Relaxed structures: Cd3ZnSe2Te2

In Cd3ZnSe2Te2, one Cd atom in 12 (site 1 of 3) was replaced by Ga or In. All runs used one cell of 32 atoms, in which the atoms and the lattice relaxed.

Cd3ZnSe2Te2 (Pmm2), relaxed in r2SCAN (our DFT code):
{"group": "Pmm2", "cell": {"a": 4.384, "b": 4.414, "c": 12.511}, "sites": [["Cd", "1a", 0, 0, 0.9914], ["Cd", "1d", 0.5, 0.5, 0.2695], ["Cd", "1d", 0.5, 0.5, 0.7492], ["Se", "1c", 0.5, 0, 0.3903], ["Se", "1c", 0.5, 0, 0.8693], ["Te", "1b", 0, 0.5, 0.1296], ["Te", "1b", 0, 0.5, 0.6089], ["Zn", "1a", 0, 0, 0.4919]]}

Cd3ZnSe2Te2 (Pmm2), relaxed in vdW-DF3-opt2 (Quantum ESPRESSO):
{"group": "Pmm2", "cell": {"a": 4.383, "b": 4.413, "c": 12.501}, "sites": [["Cd", "1a", 0, 0, 0.9914], ["Cd", "1d", 0.5, 0.5, 0.2695], ["Cd", "1d", 0.5, 0.5, 0.7492], ["Se", "1c", 0.5, 0, 0.3904], ["Se", "1c", 0.5, 0, 0.8693], ["Te", "1b", 0, 0.5, 0.1296], ["Te", "1b", 0, 0.5, 0.6089], ["Zn", "1a", 0, 0, 0.4918]]}

Ga substituting for Cd (site 1 of 3) in Cd3ZnSe2Te2 (Pmm2), 1 in 12, relaxed in r2SCAN (our DFT code):
{"group": "Fmm2", "cell": {"a": 8.805, "b": 17.559, "c": 25.013}, "sites": [["Cd", "4a", 0, 0, 0.0056], ["Cd", "8c", 0, 0.2499, 0.0043], ["Cd", "16e", 0.2488, 0.1248, 0.6251], ["Cd", "16e", 0.2493, 0.1245, 0.3655], ["Ga", "4a", 0, 0, 0.505], ["Se", "8c", 0, 0.1215, 0.5627], ["Se", "8c", 0, 0.1245, 0.3047], ["Se", "8c", 0, 0.1247, 0.8052], ["Se", "8c", 0, 0.1255, 0.0655], ["Te", "8b", 0.25, 0.25, 0.1951], ["Te", "8b", 0.25, 0.25, 0.4349], ["Te", "8d", 0.2445, 0, 0.4375], ["Te", "8d", 0.2494, 0, 0.6953], ["Zn", "4a", 0, 0, 0.2537], ["Zn", "4a", 0, 0, 0.7545], ["Zn", "8c", 0, 0.2499, 0.7542]]}

Ga substituting for Cd (site 1 of 3) in Cd3ZnSe2Te2 (Pmm2), 1 in 12, relaxed in PBEsol (our DFT code):
{"group": "Fmm2", "cell": {"a": 8.728, "b": 17.414, "c": 24.781}, "sites": [["Cd", "4a", 0, 0, 0.006], ["Cd", "8c", 0, 0.2498, 0.5043], ["Cd", "16e", 0.2488, 0.1247, 0.6251], ["Cd", "16e", 0.249, 0.1246, 0.3657], ["Ga", "4a", 0, 0, 0.5046], ["Se", "8c", 0, 0.1211, 0.5626], ["Se", "8c", 0, 0.1246, 0.3047], ["Se", "8c", 0, 0.1247, 0.8054], ["Se", "8c", 0, 0.1257, 0.0654], ["Te", "8b", 0.25, 0.25, 0.1948], ["Te", "8b", 0.25, 0.25, 0.435], ["Te", "8d", 0.2452, 0, 0.4374], ["Te", "8d", 0.2493, 0, 0.6952], ["Zn", "4a", 0, 0, 0.2537], ["Zn", "4a", 0, 0, 0.7547], ["Zn", "8c", 0, 0.2498, 0.7542]]}

Ga substituting for Cd (site 1 of 3) in Cd3ZnSe2Te2 (Pmm2), 1 in 12, relaxed in vdW-DF3-opt2 (Quantum ESPRESSO):
{"group": "Fmm2", "cell": {"a": 8.799, "b": 17.56, "c": 25.001}, "sites": [["Cd", "4a", 0, 0, 0.0061], ["Cd", "8c", 0, 0.25, 0.5043], ["Cd", "16e", 0.2484, 0.1247, 0.6252], ["Cd", "16e", 0.2489, 0.1245, 0.3655], ["Ga", "4a", 0, 0, 0.5046], ["Se", "8c", 0, 0.1212, 0.5625], ["Se", "8c", 0, 0.1245, 0.3045], ["Se", "8c", 0, 0.1247, 0.8052], ["Se", "8c", 0, 0.1257, 0.0656], ["Te", "8b", 0.25, 0.25, 0.195], ["Te", "8b", 0.25, 0.25, 0.4349], ["Te", "8d", 0.2452, 0, 0.4374], ["Te", "8d", 0.2492, 0, 0.6953], ["Zn", "4a", 0, 0, 0.2537], ["Zn", "4a", 0, 0, 0.7547], ["Zn", "8c", 0, 0.2498, 0.7543]]}

Ga substituting for Cd (site 1 of 3) in Cd3ZnSe2Te2 (Pmm2), 1 in 12, relaxed in HSE06 (our DFT code):
{"group": "Fmm2", "cell": {"a": 8.833, "b": 17.602, "c": 25.069}, "sites": [["Cd", "4a", 0, 0, 0.0058], ["Cd", "8c", 0, 0.2496, 0.5041], ["Cd", "16e", 0.2492, 0.1247, 0.6249], ["Cd", "16e", 0.2493, 0.1245, 0.3658], ["Ga", "4a", 0, 0, 0.5045], ["Se", "8c", 0, 0.1207, 0.5624], ["Se", "8c", 0, 0.1246, 0.3053], ["Se", "8c", 0, 0.1247, 0.8058], ["Se", "8c", 0, 0.1257, 0.0652], ["Te", "8b", 0.25, 0.25, 0.1945], ["Te", "8b", 0.25, 0.25, 0.4351], ["Te", "8d", 0.2448, 0, 0.4378], ["Te", "8d", 0.2495, 0, 0.6949], ["Zn", "4a", 0, 0, 0.2538], ["Zn", "4a", 0, 0, 0.7546], ["Zn", "8c", 0, 0.2499, 0.7541]]}

In substituting for Cd (site 1 of 3) in Cd3ZnSe2Te2 (Pmm2), 1 in 12, relaxed in r2SCAN (our DFT code):
{"group": "Fmm2", "cell": {"a": 8.828, "b": 17.654, "c": 25.129}, "sites": [["Cd", "4a", 0, 0, 0.0056], ["Cd", "8c", 0, 0.2466, 0.0039], ["Cd", "16e", 0.2491, 0.1258, 0.1264], ["Cd", "16e", 0.2496, 0.1259, 0.3643], ["In", "4a", 0, 0, 0.5063], ["Se", "8c", 0, 0.1239, 0.0658], ["Se", "8c", 0, 0.1247, 0.3042], ["Se", "8c", 0, 0.125, 0.8044], ["Se", "8c", 0, 0.1299, 0.5661], ["Te", "8b", 0.25, 0.25, 0.1962], ["Te", "8b", 0.25, 0.25, 0.4346], ["Te", "8d", 0.2461, 0, 0.9337], ["Te", "8d", 0.2495, 0, 0.6952], ["Zn", "4a", 0, 0, 0.2536], ["Zn", "4a", 0, 0, 0.7542], ["Zn", "8c", 0, 0.2496, 0.7544]]}

In substituting for Cd (site 1 of 3) in Cd3ZnSe2Te2 (Pmm2), 1 in 12, relaxed in PBEsol (our DFT code):
{"group": "Fmm2", "cell": {"a": 8.751, "b": 17.504, "c": 24.895}, "sites": [["Cd", "4a", 0, 0, 0.9937], ["Cd", "8c", 0, 0.2471, 0.9961], ["Cd", "16e", 0.2492, 0.1255, 0.8736], ["Cd", "16e", 0.2495, 0.1261, 0.6355], ["In", "4a", 0, 0, 0.4948], ["Se", "8c", 0, 0.1244, 0.9341], ["Se", "8c", 0, 0.1248, 0.6957], ["Se", "8c", 0, 0.1251, 0.1954], ["Se", "8c", 0, 0.1289, 0.4342], ["Te", "8b", 0.25, 0.25, 0.0652], ["Te", "8b", 0.25, 0.25, 0.3042], ["Te", "8d", 0.2442, 0, 0.0664], ["Te", "8d", 0.2495, 0, 0.3048], ["Zn", "4a", 0, 0, 0.2456], ["Zn", "4a", 0, 0, 0.7462], ["Zn", "8c", 0, 0.2497, 0.2456]]}

In substituting for Cd (site 1 of 3) in Cd3ZnSe2Te2 (Pmm2), 1 in 12, relaxed in vdW-DF3-opt2 (Quantum ESPRESSO):
{"group": "Fmm2", "cell": {"a": 8.823, "b": 17.648, "c": 25.115}, "sites": [["Cd", "4a", 0, 0, 0.0064], ["Cd", "8c", 0, 0.247, 0.0039], ["Cd", "16e", 0.2492, 0.1261, 0.3644], ["Cd", "16e", 0.2494, 0.1255, 0.1264], ["In", "4a", 0, 0, 0.5053], ["Se", "8c", 0, 0.1244, 0.066], ["Se", "8c", 0, 0.1247, 0.3041], ["Se", "8c", 0, 0.125, 0.8045], ["Se", "8c", 0, 0.1287, 0.5657], ["Te", "8b", 0.25, 0.25, 0.1959], ["Te", "8b", 0.25, 0.25, 0.4347], ["Te", "8d", 0.2448, 0, 0.9338], ["Te", "8d", 0.2494, 0, 0.6953], ["Zn", "4a", 0, 0, 0.2537], ["Zn", "4a", 0, 0, 0.7545], ["Zn", "8c", 0, 0.2495, 0.7545]]}

In substituting for Cd (site 1 of 3) in Cd3ZnSe2Te2 (Pmm2), 1 in 12, relaxed in HSE06 (our DFT code):
{"group": "Fmm2", "cell": {"a": 8.858, "b": 17.687, "c": 25.188}, "sites": [["Cd", "4a", 0, 0, 0.0064], ["Cd", "8c", 0, 0.2475, 0.0038], ["Cd", "16e", 0.249, 0.1256, 0.1261], ["Cd", "16e", 0.2498, 0.126, 0.3647], ["In", "4a", 0, 0, 0.505], ["Se", "8c", 0, 0.1246, 0.0656], ["Se", "8c", 0, 0.1247, 0.305], ["Se", "8c", 0, 0.125, 0.805], ["Se", "8c", 0, 0.1279, 0.5654], ["Te", "8b", 0.25, 0.25, 0.1955], ["Te", "8b", 0.25, 0.25, 0.4349], ["Te", "8d", 0.2454, 0, 0.9343], ["Te", "8d", 0.2497, 0, 0.6948], ["Zn", "4a", 0, 0, 0.2538], ["Zn", "4a", 0, 0, 0.7542], ["Zn", "8c", 0, 0.2497, 0.7543]]}
